Relaxed structures from a DFT study of interstitial Cr in Si2ON2 (Cmc21)

They can include metastable forms and reference structures, such as a clean host or a free molecule. Learned potentials proposed many of the starting structures, and made any amorphous part.

A periodic cell (CrN64O32Si64, charge +1, atomic moments summing to 4 μB), relaxed in r2SCAN:
161
Lattice="-8.8846 0 9.712 8.8846 0 9.712 -8.8846 11.0019 0" pbc="T T T"
N -6.387 7.567 0.755
Si -2.881 1.916 2.441
Si -6.019 7.422 2.428
Si -7.315 10.171 2.434
Si -1.585 4.679 2.456
O -4.447 7.093 2.676
O -8.885 9.85 2.678
N -1.941 0.684 3.182
N 1.941 0.683 3.182
N -2.511 3.434 3.183
N -6.946 6.185 3.186
N -6.385 8.935 3.181
Si -1.571 0.831 4.861
Si 1.571 0.83 4.861
Si -6.018 3.575 4.852
Si -2.878 3.579 4.866
Si -7.315 6.335 4.855
Si -1.574 6.331 4.862
Si -11.755 9.082 4.855
Si -6.014 9.082 4.855
O 0 1.159 5.1
O -4.449 3.907 5.108
O -8.884 6.658 5.114
O -4.443 9.406 5.103
N -6.388 2.067 5.608
N -2.504 2.069 5.613
N 2.504 2.068 5.613
N -6.955 4.815 5.608
N -1.945 4.819 5.61
N -6.382 7.57 5.609
N -2.501 7.571 5.61
N -10.826 10.32 5.609
N -6.943 10.32 5.609
Si -6.007 1.915 7.272
Si -2.866 1.92 7.289
Si 2.866 1.92 7.289
Si -7.295 4.681 7.275
Si -1.571 4.672 7.285
Si 1.57 4.672 7.285
Si -11.761 7.429 7.28
Si -6.009 7.43 7.28
Si -2.87 7.418 7.284
Si -10.455 10.173 7.284
Si -7.315 10.173 7.284
Si -1.572 10.166 7.278
O -4.442 1.596 7.535
O 4.441 1.596 7.535
O 0 4.344 7.528
O -4.443 7.091 7.532
O -8.885 9.841 7.529
O -8.885 4.328 7.583
N -6.94 0.68 8.037
N -1.94 0.68 8.039
N 1.94 0.68 8.039
N -6.381 3.431 8.037
N -2.503 3.434 8.04
N 2.503 3.434 8.04
N -10.827 6.184 8.04
N -6.942 6.184 8.04
N -1.941 6.182 8.039
N 1.941 6.182 8.039
N -11.385 8.932 8.039
N -6.383 8.932 8.039
N -2.499 8.931 8.036
Si -7.288 0.81 9.707
Si -1.571 0.825 9.712
Si 1.571 0.824 9.712
Si 7.287 0.81 9.707
Si -5.983 3.57 9.707
Si -2.857 3.58 9.715
Si 2.856 3.58 9.715
Si 5.983 3.57 9.707
Si -10.459 6.348 9.709
Si -7.31 6.348 9.71
Si -1.569 6.327 9.712
Si 1.569 6.327 9.712
Si -14.903 9.07 9.709
Si -11.764 9.084 9.71
Si -6.006 9.083 9.71
Si -2.866 9.07 9.709
Cr -8.885 3.45 9.782
O -8.885 1.22 9.942
O 0 1.147 9.963
O -4.434 3.926 9.972
O 4.434 3.926 9.972
O -8.885 6.666 9.96
O 0 6.66 9.958
O -13.335 9.409 9.961
O -4.434 9.408 9.961
N -10.768 4.784 10.45
N -6.377 2.064 10.469
N -2.502 2.066 10.466
N 2.502 2.066 10.466
N 6.377 2.064 10.469
N -7.001 4.784 10.45
N -1.935 4.818 10.47
N 1.934 4.818 10.47
N -11.402 7.561 10.465
N -6.367 7.561 10.465
N -2.497 7.567 10.467
N -15.845 10.312 10.463
N -10.831 10.315 10.467
N -6.939 10.315 10.467
N -1.925 10.312 10.463
Si -2.862 1.92 12.141
Si 2.862 1.92 12.14
Si -1.569 4.674 12.143
Si 1.568 4.674 12.143
Si -11.765 7.428 12.143
Si -6.004 7.429 12.143
Si -2.866 7.422 12.14
Si -10.455 10.17 12.139
Si -7.315 10.17 12.139
Si -1.571 10.171 12.146
Si -6.004 1.916 12.152
Si -7.3 4.679 12.169
O -4.436 1.592 12.387
O 4.436 1.592 12.388
O 0 4.345 12.395
O -8.885 4.354 12.398
O -4.438 7.093 12.388
O -8.885 9.838 12.384
N -1.936 0.68 12.893
N 1.935 0.68 12.893
N -6.373 3.434 12.895
N -2.499 3.432 12.893
N 2.499 3.433 12.893
N -10.833 6.188 12.894
N -6.936 6.187 12.895
N -1.939 6.185 12.898
N -11.388 8.933 12.893
N -6.381 8.933 12.893
N -2.5 8.935 12.893
Si -1.569 0.824 14.565
Si 1.569 0.824 14.565
Si -6.007 3.579 14.578
Si -2.867 3.575 14.564
Si -7.311 6.331 14.574
Si -1.569 6.336 14.567
Si -11.758 9.08 14.567
Si -6.012 9.08 14.567
O 0 1.153 14.821
O -4.436 3.907 14.82
O -8.884 6.653 14.806
O -4.441 9.406 14.815
N -2.497 2.067 15.32
N -6.94 4.818 15.322
N -1.929 4.815 15.32
N -6.383 7.571 15.322
N -2.502 7.57 15.322
N -10.828 10.318 15.321
N -6.942 10.318 15.322
Si -2.878 1.915 16.984
Si -1.59 4.681 16.987
Si -6.015 7.418 16.996
Si -7.313 10.166 16.991
O -4.442 7.091 17.244
O -8.885 9.854 17.248
N -1.945 0.68 17.749
N -2.504 3.431 17.749
N -6.385 8.931 17.748

A periodic cell (CrN64O32Si64, charge +3, atomic moments summing to 2.6 μB), relaxed in r2SCAN:
161
Lattice="-8.8846 0 9.712 8.8846 0 9.712 -8.8846 11.0019 0" pbc="T T T"
N -6.372 7.555 0.756
Si -2.763 1.897 2.394
Si -6.01 7.396 2.421
Si -7.283 10.161 2.432
O -4.442 6.811 2.642
Cr -4.442 4.08 2.682
O -8.861 9.842 2.699
N -2.488 3.497 3.128
N -1.984 0.654 3.195
N 1.944 0.671 3.186
N -6.973 6.179 3.189
N -6.316 8.913 3.173
O -4.442 3.978 4.678
Si -1.58 0.797 4.879
Si 1.562 0.82 4.855
Si -6.108 3.581 4.883
Si -2.777 3.581 4.884
Si -7.339 6.352 4.875
Si -1.545 6.352 4.875
Si -11.761 9.065 4.857
Si -6.005 9.077 4.868
Si -2.88 9.076 4.868
O -0.02 1.165 5.078
O -8.905 6.641 5.113
O -4.442 9.4 5.151
N -6.35 2.068 5.596
N -2.536 2.067 5.596
N 2.482 2.058 5.625
N -6.951 4.825 5.63
N -1.934 4.825 5.63
N -6.381 7.559 5.611
N -2.504 7.559 5.612
N -10.837 10.308 5.621
N -6.965 10.304 5.6
Si -6.018 1.913 7.306
Si -2.867 1.912 7.306
Si 2.879 1.9 7.285
Si -7.344 4.667 7.32
Si -1.541 4.666 7.32
Si 1.595 4.669 7.283
Si -11.765 7.419 7.285
Si -6.013 7.413 7.292
Si -2.872 7.413 7.293
Si -10.457 10.156 7.296
Si -7.318 10.155 7.278
Si -1.567 10.155 7.278
O -4.443 1.6 7.515
O 4.442 1.554 7.546
O -8.913 4.311 7.542
O 0.028 4.311 7.542
O -4.442 7.066 7.527
O -8.887 9.832 7.537
N -6.948 0.675 8.037
N -1.937 0.675 8.037
N 1.928 0.674 8.031
N -6.389 3.429 8.034
N -2.496 3.428 8.034
N -10.826 6.18 8.036
N -6.961 6.18 8.042
N -1.923 6.18 8.042
N 1.941 6.18 8.036
N -11.392 8.924 8.044
N -6.376 8.928 8.037
N -2.508 8.928 8.037
N 2.572 3.443 8.055
Si -7.301 0.821 9.72
Si -1.584 0.82 9.72
Si 1.536 0.79 9.688
Si 7.349 0.79 9.688
Si -11.718 3.571 9.725
Si -6.01 3.571 9.714
Si -2.875 3.57 9.715
Si 2.833 3.571 9.725
Si -7.305 6.328 9.723
Si -1.58 6.328 9.723
Si -10.445 6.352 9.692
Si 1.56 6.352 9.692
Si -14.893 9.076 9.713
Si -11.761 9.076 9.714
Si -6.008 9.073 9.71
Si -2.877 9.073 9.71
O -4.442 3.906 9.943
O -8.873 1.155 9.973
O -0.011 1.155 9.972
O -8.881 6.646 9.984
O -0.003 6.646 9.984
O -13.327 9.394 9.98
O -4.442 9.425 9.971
O 4.442 3.905 10.281
N 2.482 2.046 10.451
N 6.403 2.046 10.451
N -6.376 2.061 10.466
N -2.509 2.061 10.466
N -10.813 4.827 10.469
N -6.935 4.812 10.467
N -1.95 4.812 10.467
N 1.928 4.826 10.469
N -11.397 7.555 10.468
N -6.377 7.566 10.468
N -2.507 7.566 10.469
N -15.825 10.308 10.468
N -10.829 10.308 10.469
N -6.957 10.307 10.469
N -1.927 10.307 10.469
Si -6.001 1.901 12.14
Si -2.884 1.901 12.14
Si 2.763 1.897 12.106
Si -10.331 4.736 12.107
Si -7.247 4.659 12.146
Si -1.638 4.659 12.146
Si 1.446 4.736 12.106
Si -11.759 7.396 12.133
Si -6.009 7.417 12.141
Si -2.876 7.417 12.141
Si -7.338 10.128 12.133
Si -1.546 10.128 12.134
Si -10.486 10.161 12.144
O -4.442 1.54 12.384
O 4.442 2.068 12.377
O -8.828 4.297 12.407
O -0.057 4.297 12.408
O -4.442 7.101 12.397
O -8.908 9.842 12.41
N 2.488 3.497 12.84
N -1.944 0.671 12.898
N 1.984 0.654 12.907
N -6.344 3.415 12.9
N -2.54 3.415 12.9
N -10.796 6.179 12.902
N -6.931 6.173 12.898
N -1.954 6.173 12.898
N -11.454 8.913 12.886
N -6.394 8.924 12.898
N -2.49 8.924 12.899
Si -1.563 0.82 14.567
Si 1.58 0.797 14.59
Si -6.004 3.559 14.578
Si -2.881 3.559 14.578
Si -7.288 6.317 14.573
Si -1.597 6.317 14.573
Si -6.009 9.065 14.57
O 0.02 1.165 14.79
O -8.864 6.64 14.825
O -4.442 9.421 14.796
O -4.442 3.876 14.865
N -2.482 2.058 15.337
N -6.931 4.804 15.326
N -1.954 4.805 15.326
N -6.369 7.56 15.325
N -2.516 7.56 15.325
N -10.805 10.304 15.312
N -6.933 10.308 15.333
Si -2.879 1.899 16.997
Si -1.596 4.669 16.995
Si -6.004 7.419 16.997
Si -7.313 10.156 17.008
O -8.883 9.832 17.249
O -4.443 7.075 17.266
N -1.928 0.674 17.744
N -2.572 3.444 17.767
N -6.377 8.924 17.756

A periodic cell (CrN64O32Si64, charge +2, atomic moments summing to 3.4 μB), relaxed in r2SCAN:
161
Lattice="-8.8846 0 9.712 8.8846 0 9.712 -8.8846 11.0019 0" pbc="T T T"
N -6.376 7.536 0.757
Si -2.882 1.927 2.439
Si -1.579 4.682 2.435
Si -6.008 7.398 2.432
Si -7.314 10.138 2.452
O -4.436 7.087 2.679
O -8.892 9.841 2.661
N -1.936 0.691 3.174
N 1.949 0.653 3.188
N -2.52 3.444 3.179
N -6.942 6.159 3.178
N -6.388 8.904 3.194
Si -6.007 3.568 4.836
Si -7.312 6.327 4.842
Si -1.566 0.834 4.85
Si 1.573 0.811 4.864
Si -2.868 3.589 4.858
Si -1.566 6.344 4.857
Si -11.756 9.094 4.854
Si -6.015 9.064 4.866
O 0.005 1.158 5.098
O -4.449 3.896 5.122
O -8.881 6.632 5.115
O -4.448 9.407 5.115
N -6.372 2.042 5.602
N 2.516 2.045 5.613
N -2.501 2.072 5.604
N -6.95 4.798 5.6
N -1.944 4.832 5.606
N -6.38 7.546 5.616
N -2.495 7.587 5.613
N -10.827 10.331 5.607
N -6.952 10.299 5.612
Si -5.958 1.871 7.245
Si -7.327 4.704 7.247
Si -2.831 1.934 7.28
Si 2.875 1.896 7.289
Si -1.562 4.693 7.278
Si 1.576 4.658 7.283
Si -6.009 7.417 7.287
Si -2.873 7.442 7.283
Si -11.751 7.45 7.28
Si -10.454 10.178 7.28
Si -7.319 10.155 7.286
O 4.461 1.548 7.546
O -8.933 4.246 7.488
O 0.003 4.349 7.535
O -4.441 7.093 7.542
O -8.889 9.835 7.531
O -4.423 1.608 7.57
Cr -8.582 2.215 7.761
N -7.04 0.697 8.018
N -1.931 0.689 8.035
N 1.945 0.66 8.041
N -6.627 3.299 8.048
N -2.49 3.446 8.023
N 2.513 3.414 8.03
N -6.945 6.15 8.041
N -10.81 6.207 8.038
N -1.935 6.207 8.03
N 1.953 6.169 8.038
N -6.397 8.912 8.045
N -11.391 8.95 8.042
N -2.526 8.98 8.034
Si -1.573 0.841 9.712
Si 1.564 0.812 9.712
Si 7.304 0.835 9.741
Si -6.065 3.54 9.728
Si -11.768 3.594 9.728
Si -2.89 3.588 9.686
Si 2.861 3.56 9.708
Si -10.456 6.342 9.723
Si -7.312 6.313 9.728
Si -1.579 6.337 9.706
Si 1.567 6.306 9.709
Si -14.883 9.034 9.722
Si -11.75 9.091 9.717
Si -6.021 9.063 9.717
Si -2.886 9.085 9.714
Si -7.272 0.767 9.779
O -4.495 3.893 9.806
O -8.859 1.185 9.926
O -8.879 6.648 9.949
O -0.003 1.159 9.965
O 4.433 3.899 9.96
O -0.002 6.639 9.961
O -13.326 9.404 9.966
O -4.453 9.412 9.968
N -6.359 2.022 10.482
N 2.502 2.048 10.462
N -2.519 2.083 10.455
N 6.387 2.078 10.468
N -10.824 4.824 10.464
N -6.978 4.78 10.466
N -1.99 4.833 10.461
N 1.93 4.795 10.461
N -6.373 7.541 10.468
N -11.381 7.579 10.47
N -2.499 7.583 10.46
N -15.827 10.268 10.478
N -10.832 10.336 10.472
N -6.959 10.298 10.465
N -1.941 10.332 10.454
Si -2.861 1.931 12.133
Si 2.863 1.902 12.132
Si -1.585 4.684 12.127
Si 1.556 4.653 12.131
Si -11.754 7.431 12.144
Si -6.01 7.402 12.145
Si -2.873 7.433 12.134
Si -7.323 10.148 12.135
Si -10.456 10.178 12.141
Si -1.579 10.176 12.141
Si -5.997 1.895 12.173
Si -7.326 4.651 12.156
O -4.426 1.579 12.405
O 4.435 1.582 12.388
O -8.897 4.328 12.395
O -0.017 4.339 12.374
O -4.438 7.086 12.389
O -8.892 9.83 12.4
N -1.906 0.706 12.891
N 1.924 0.665 12.893
N -6.388 3.41 12.896
N -2.517 3.448 12.884
N 2.486 3.411 12.891
N -10.817 6.196 12.894
N -6.942 6.161 12.894
N -1.935 6.198 12.884
N -11.398 8.949 12.895
N -6.388 8.916 12.893
N -2.513 8.947 12.889
Si -2.888 3.597 14.548
Si -1.569 0.844 14.563
Si 1.574 0.797 14.557
Si -6.023 3.562 14.574
Si -7.313 6.317 14.569
Si -1.575 6.352 14.553
Si -11.763 9.088 14.567
Si -6.005 9.053 14.561
O -4.453 3.898 14.822
O -8.879 6.661 14.819
O -4.445 9.412 14.819
O 0.012 1.178 14.919
N -2.483 2.096 15.32
N -6.949 4.803 15.32
N -1.975 4.844 15.311
N -6.374 7.551 15.326
N -2.492 7.587 15.321
N -10.833 10.343 15.319
N -6.945 10.297 15.321
Si -2.886 1.943 16.977
Si -1.657 4.717 16.975
Si -5.999 7.4 16.996
Si -7.325 10.104 16.977
Si -10.45 10.173 16.979
O -4.427 7.088 17.247
O -8.891 9.81 17.241
N -1.773 0.786 17.706
N -2.505 3.442 17.755
N -6.368 8.926 17.755

A periodic cell (CrN32O16Si32, charge -2, atomic moments summing to 1.9 μB), relaxed in r2SCAN:
81
Lattice="8.8846 -5.5009 0 -8.8846 -5.5009 0 0 -5.5009 -9.712" pbc="T T T"
Si -1.22 -15.525 -9.558
Si 1.141 -15.53 -9.547
O -4.497 -12.6 -9.489
O 4.417 -12.602 -9.491
O -0.037 -9.877 -9.475
N -2.011 -11.674 -8.982
N 1.932 -11.679 -8.98
N -7.039 -11.643 -8.977
N 6.959 -11.637 -8.981
N -2.512 -8.9 -8.988
N 2.437 -8.904 -8.987
N -2.539 -14.436 -8.949
N 2.462 -14.442 -8.944
O -0.043 -15.477 -8.264
Si -1.617 -11.831 -7.315
Si 1.536 -11.837 -7.314
Si -6.026 -9.087 -7.304
Si 5.952 -9.083 -7.307
Si -2.874 -9.039 -7.314
Si 2.8 -9.046 -7.313
Si -1.553 -6.271 -7.32
Si 1.482 -6.279 -7.315
O -0.041 -12.158 -7.08
O -4.44 -9.376 -7.042
O 4.367 -9.381 -7.047
O -0.037 -6.721 -6.888
N -2.548 -13.063 -6.554
N 2.465 -13.069 -6.551
N -1.946 -10.298 -6.566
N 1.871 -10.305 -6.565
N -2.518 -7.535 -6.566
N 2.444 -7.542 -6.563
N -6.881 -10.34 -6.494
N 6.809 -10.333 -6.496
Si -1.619 -10.162 -4.881
Si 1.542 -10.166 -4.88
Si -6.055 -7.423 -4.888
Si -2.907 -7.4 -4.905
Si 2.83 -7.407 -4.902
Si 5.979 -7.42 -4.888
Si -1.621 -4.671 -4.871
Si 1.549 -4.675 -4.869
O -0.035 -4.363 -4.657
O -0.038 -9.822 -4.553
O -4.483 -7.081 -4.648
O 4.406 -7.088 -4.641
N -1.978 -11.684 -4.168
N 1.898 -11.691 -4.168
N -2.56 -8.915 -4.156
N 2.483 -8.92 -4.152
N -6.438 -8.919 -4.108
N 6.37 -8.914 -4.109
N -1.99 -6.176 -4.105
N 1.914 -6.182 -4.103
Si -2.928 -9.091 -2.466
Si 2.854 -9.097 -2.464
Si -7.352 -6.329 -2.474
Si 7.274 -6.324 -2.475
O -0.04 -12.282 -2.353
Si -1.626 -6.336 -2.437
Si 1.547 -6.34 -2.436
Si -2.885 -3.555 -2.437
Si 2.812 -3.562 -2.435
O -4.505 -9.409 -2.217
O 4.434 -9.404 -2.221
O -0.04 -6.694 -2.214
N -1.988 -10.316 -1.798
N 1.92 -10.324 -1.801
Cr -0.031 -9.56 -1.661
N -6.431 -7.557 -1.69
N -2.574 -7.564 -1.704
N 2.488 -7.572 -1.7
N 6.35 -7.549 -1.691
N -1.958 -4.809 -1.693
N 1.884 -4.815 -1.692
Si -2.92 -7.46 -0.008
Si 2.84 -7.466 -0.007
Si -1.618 -4.665 -0.012
Si 1.543 -4.669 -0.011
Si -2.867 -1.845 -0.007
Si 2.788 -1.847 -0.007

A periodic cell (CrN32O16Si32, charge +1, atomic moments summing to 4 μB), relaxed in r2SCAN:
81
Lattice="8.8846 -5.5009 0 -8.8846 -5.5009 0 0 -5.5009 -9.712" pbc="T T T"
Si 2.841 -7.405 -9.71
O -0.03 -15.331 -9.468
O -4.472 -12.581 -9.472
O 4.412 -12.575 -9.481
O -0.031 -9.83 -9.462
N -2.539 -14.434 -8.979
N 2.476 -14.428 -8.971
N -6.978 -11.671 -8.968
N -1.966 -11.675 -8.973
N 1.907 -11.68 -8.977
N 6.918 -11.683 -8.977
N -2.538 -8.929 -8.976
N 2.479 -8.929 -8.978
Si -1.591 -11.823 -7.307
Si 1.543 -11.833 -7.301
Si -6.04 -9.077 -7.298
Si -2.905 -9.079 -7.302
Si 2.841 -9.088 -7.308
Si 5.985 -9.088 -7.308
Si -1.604 -6.333 -7.302
Si 1.531 -6.323 -7.302
O -0.026 -12.154 -7.042
O -4.473 -9.413 -7.043
O 4.412 -9.393 -7.038
O -0.034 -6.654 -7.041
N -2.51 -13.077 -6.561
N 2.452 -7.576 -6.557
N 2.471 -13.069 -6.543
N -6.965 -10.321 -6.541
N -1.977 -10.319 -6.546
N 1.914 -10.322 -6.547
N 6.912 -10.322 -6.548
N -2.535 -7.57 -6.546
Si -1.604 -10.166 -4.881
Si 1.533 -10.184 -4.878
Si 2.807 -7.466 -4.902
Si 6.038 -7.463 -4.902
Si -6.045 -7.414 -4.873
Si -2.907 -7.418 -4.875
Si -1.594 -4.691 -4.878
Si 1.55 -4.665 -4.876
O -0.036 -9.857 -4.617
O -4.476 -7.103 -4.614
O 4.421 -7.146 -4.647
O -0.022 -4.389 -4.612
N -2.005 -11.68 -4.115
N 1.912 -11.681 -4.115
N -6.423 -8.924 -4.104
N -2.531 -8.931 -4.11
N 2.451 -8.939 -4.116
N 6.384 -8.939 -4.116
N -1.984 -6.185 -4.116
N 1.982 -6.171 -4.104
Cr 4.375 -5.708 -3.151
Si 2.838 -9.08 -2.442
Si -2.855 -9.035 -2.428
Si -7.348 -6.305 -2.443
Si -1.6 -6.312 -2.447
Si 1.534 -6.322 -2.435
Si 7.288 -6.323 -2.438
Si -2.894 -3.581 -2.444
Si 2.792 -3.525 -2.422
O -0.032 -12.157 -2.206
O -4.476 -9.38 -2.174
O 4.414 -9.405 -2.222
O -0.03 -6.664 -2.224
N -1.967 -10.307 -1.685
N 1.9 -10.3 -1.686
N 2.488 -7.551 -1.694
N 6.335 -7.554 -1.697
N -6.423 -7.534 -1.672
N -2.526 -7.541 -1.676
N -1.958 -4.805 -1.688
N 1.904 -4.803 -1.684
Si -2.902 -7.41 -0.001
Si 2.842 -7.417 -0.006
Si -7.345 -4.66 -0.009
Si -1.6 -4.662 -0.011
Si 1.535 -4.663 -0.002
Si 7.288 -4.665 -0.004
Si -2.903 -1.916 -0.01

A periodic cell (CrN32O16Si32, charge +3, atomic moments summing to 2.7 μB), relaxed in r2SCAN:
81
Lattice="8.8846 -5.5009 0 -8.8846 -5.5009 0 0 -5.5009 -9.712" pbc="T T T"
Si -2.897 -12.911 -9.704
Si 2.933 -12.905 -9.701
Si 7.345 -10.153 -9.704
Si -7.31 -10.147 -9.703
O 0.017 -15.272 -9.454
O -4.46 -12.554 -9.458
O 4.498 -12.551 -9.453
O 0.015 -9.844 -9.485
N -2.519 -14.435 -8.977
N 2.555 -14.43 -8.977
N -1.927 -11.688 -8.981
N 1.959 -11.683 -8.982
N -2.49 -8.94 -8.983
N 2.521 -8.933 -8.984
N -7.014 -11.695 -8.948
N 7.054 -11.702 -8.949
Si -1.55 -11.841 -7.308
Si 1.58 -11.836 -7.308
Si -5.978 -9.058 -7.305
Si -2.861 -9.104 -7.319
Si 2.894 -9.102 -7.32
Si 6.011 -9.066 -7.305
Si -1.558 -6.324 -7.268
Si 1.6 -6.318 -7.269
O 0.016 -12.165 -7.045
O -4.422 -9.403 -7.01
O 4.453 -9.413 -7.015
O 0.022 -6.698 -6.703
N -6.932 -10.296 -6.556
N -1.922 -10.323 -6.551
N 1.948 -10.316 -6.551
N 6.968 -10.304 -6.555
N -2.493 -13.063 -6.539
N 2.525 -13.056 -6.538
N -2.476 -7.587 -6.544
N 2.519 -7.581 -6.544
Si -1.569 -10.171 -4.891
Si 1.589 -10.165 -4.892
Si -6.013 -7.385 -4.869
Si -2.922 -7.439 -4.905
Si 2.957 -7.431 -4.904
Si 6.051 -7.398 -4.869
Si -1.547 -4.596 -4.905
Si 1.586 -4.581 -4.907
O 0.01 -9.631 -4.678
Cr 0.033 -7.295 -4.551
O -4.434 -7.017 -4.583
O 4.473 -7.037 -4.572
O 0.02 -4.316 -4.61
N -1.779 -6.242 -4.198
N 1.824 -6.231 -4.197
N -1.882 -11.667 -4.114
N 1.915 -11.657 -4.113
N -6.346 -8.919 -4.117
N -2.436 -8.886 -4.096
N 2.442 -8.872 -4.096
N 6.385 -8.931 -4.116
O 0.022 -6.84 -2.563
Si -2.865 -9.093 -2.413
Si 2.89 -9.086 -2.414
Si -7.309 -6.313 -2.422
Si -1.61 -6.336 -2.424
Si 1.649 -6.328 -2.42
Si 7.339 -6.319 -2.422
Si -2.844 -3.561 -2.434
Si 2.877 -3.553 -2.433
O 0.016 -12.15 -2.168
O -4.44 -9.419 -2.214
O 4.466 -9.42 -2.236
N -1.921 -10.311 -1.668
N 1.951 -10.305 -1.668
N -6.376 -7.554 -1.682
N -2.509 -7.56 -1.682
N 2.549 -7.552 -1.679
N 6.406 -7.562 -1.682
N -1.884 -4.823 -1.713
N 1.913 -4.816 -1.715
Si -1.553 -4.674 -0.007
Si 1.585 -4.668 -0.007
Si -2.823 -1.91 -0.002
Si 2.858 -1.905 -0.002

A periodic cell (CrN32O16Si32, charge +3, net moment 3 μB), relaxed in HSE06:
81
Lattice="8.8846 -5.5009 0 -8.8846 -5.5009 0 0 -5.5009 -9.712" pbc="T T T"
Si -2.82 -12.935 -9.709
Si 2.858 -7.434 -9.709
O 4.46 -12.607 -9.486
O 0.024 -15.369 -9.446
O 0.014 -9.865 -9.447
O -4.423 -12.596 -9.158
N -2.463 -14.458 -8.982
N 2.535 -14.455 -8.979
N -6.943 -11.685 -8.969
N -1.903 -11.685 -8.969
N 1.982 -11.702 -8.97
N 6.937 -11.701 -8.971
N -2.499 -8.953 -8.978
N 2.501 -8.958 -8.983
Si 1.687 -11.892 -7.301
Si -1.406 -11.778 -7.333
Si -5.982 -9.149 -7.317
Si -2.867 -9.148 -7.316
Si 2.795 -9.096 -7.332
Si 6.127 -9.096 -7.331
Si -1.651 -6.39 -7.302
Si 1.443 -6.278 -7.334
O -4.425 -9.764 -7.108
O 4.461 -8.895 -7.069
O 0.108 -12.19 -7.012
Cr 4.46 -6.911 -7.046
O -0.072 -6.69 -7.016
N -2.461 -13.003 -6.602
N -6.252 -7.624 -6.552
N -2.596 -7.623 -6.553
N 2.497 -7.502 -6.601
N 2.072 -10.371 -6.524
N 6.849 -10.372 -6.523
N -6.973 -10.333 -6.542
N -1.876 -10.332 -6.541
O 4.461 -7.009 -5.063
Si -1.502 -10.163 -4.859
Si 1.641 -10.214 -4.851
Si -5.975 -7.467 -4.851
Si -2.873 -7.467 -4.851
Si 2.799 -7.416 -4.85
Si 6.122 -7.416 -4.851
Si -1.605 -4.713 -4.85
Si 1.539 -4.663 -4.859
O 0.075 -9.856 -4.662
O -0.038 -4.356 -4.66
O -4.424 -7.156 -4.543
N -1.898 -11.685 -4.104
N 1.989 -11.713 -4.112
N -6.4 -8.957 -4.1
N -2.448 -8.957 -4.098
N 2.571 -8.933 -4.134
N 6.35 -8.933 -4.133
N -1.954 -6.212 -4.113
N 1.934 -6.184 -4.103
Si -2.861 -9.118 -2.433
Si 2.895 -9.09 -2.431
Si -7.265 -6.356 -2.438
Si -1.583 -6.355 -2.438
Si 1.548 -6.353 -2.418
Si 7.373 -6.352 -2.419
Si -2.859 -3.589 -2.43
Si 2.897 -3.617 -2.433
O 0.053 -12.204 -2.188
O -4.424 -9.483 -2.208
O 4.46 -9.411 -2.187
O -0.018 -6.703 -2.189
N -1.893 -10.335 -1.689
N 1.961 -10.334 -1.701
N -6.285 -7.574 -1.669
N -2.563 -7.573 -1.669
N 2.508 -7.583 -1.696
N 6.412 -7.582 -1.696
N -1.925 -4.832 -1.701
N 1.931 -4.835 -1.69
Si 2.9 -7.439 -0.027
Si -7.299 -4.663 -0.037
Si -1.549 -4.661 -0.037
Si 1.566 -4.712 -0.027
Si 7.355 -4.712 -0.026
Si -2.865 -1.938 -0.028

A periodic cell (CrN32O16Si32, charge +2, net moment 4 μB), relaxed in HSE06:
81
Lattice="8.8846 -5.5009 0 -8.8846 -5.5009 0 0 -5.5009 -9.712" pbc="T T T"
O -0.01 -15.174 -9.512
Cr -0.01 -12.675 -9.473
O -0.01 -9.928 -9.469
O -4.501 -12.561 -9.449
O 4.482 -12.561 -9.449
N -2.522 -14.426 -8.959
N 2.502 -14.426 -8.96
N -7.012 -11.673 -8.964
N -1.935 -11.729 -9.021
N 1.915 -11.729 -9.02
N 6.992 -11.673 -8.965
N -2.495 -8.925 -8.958
N 2.475 -8.925 -8.959
O -0.01 -12.275 -7.404
Si -1.642 -11.84 -7.29
Si 1.622 -11.841 -7.289
Si -6.001 -9.097 -7.278
Si -2.862 -9.07 -7.282
Si 2.842 -9.07 -7.282
Si 5.981 -9.097 -7.277
Si -1.569 -6.322 -7.276
Si 1.55 -6.323 -7.275
O -4.429 -9.411 -7.047
O 4.409 -9.412 -7.047
O -0.01 -6.641 -7.006
N -1.918 -10.334 -6.551
N 1.899 -10.334 -6.551
N -2.52 -13.076 -6.53
N 2.5 -13.077 -6.529
N -6.94 -10.32 -6.525
N 6.921 -10.32 -6.524
N -2.49 -7.571 -6.531
N 2.471 -7.571 -6.53
Si -1.58 -10.182 -4.856
Si 1.56 -10.183 -4.856
Si -2.856 -7.422 -4.857
Si 2.837 -7.421 -4.856
Si -1.573 -4.662 -4.853
Si 1.553 -4.662 -4.854
Si -5.993 -7.421 -4.848
Si 5.973 -7.421 -4.849
O -0.01 -9.866 -4.621
O -4.424 -7.079 -4.613
O 4.405 -7.079 -4.613
O -0.01 -4.304 -4.616
N -1.962 -11.69 -4.114
N 1.942 -11.69 -4.113
N -6.373 -8.938 -4.113
N -2.506 -8.94 -4.113
N 2.486 -8.94 -4.114
N 6.353 -8.937 -4.112
N -1.885 -6.2 -4.091
N 1.865 -6.199 -4.09
Si -2.888 -9.104 -2.448
Si 2.868 -9.104 -2.449
Si -7.328 -6.337 -2.442
Si -1.601 -6.332 -2.414
Si 1.581 -6.333 -2.413
Si 7.308 -6.337 -2.443
Si -2.891 -3.572 -2.442
Si 2.871 -3.572 -2.443
O -0.01 -12.157 -2.194
O -4.453 -9.41 -2.17
O 4.432 -9.41 -2.171
O -0.01 -6.698 -1.92
N -1.95 -10.327 -1.682
N 1.93 -10.326 -1.683
N -6.408 -7.576 -1.676
N -2.524 -7.585 -1.679
N 2.504 -7.586 -1.678
N 6.388 -7.576 -1.677
N -1.953 -4.814 -1.688
N 1.934 -4.815 -1.689
Si -2.974 -7.45 -0.03
Si 2.954 -7.45 -0.029
Si -7.319 -4.663 -0.018
Si 7.299 -4.662 -0.017
Si -1.601 -4.638 -0.028
Si 1.582 -4.639 -0.029
Si -2.834 -1.904 -0.007
Si 2.814 -1.904 -0.006
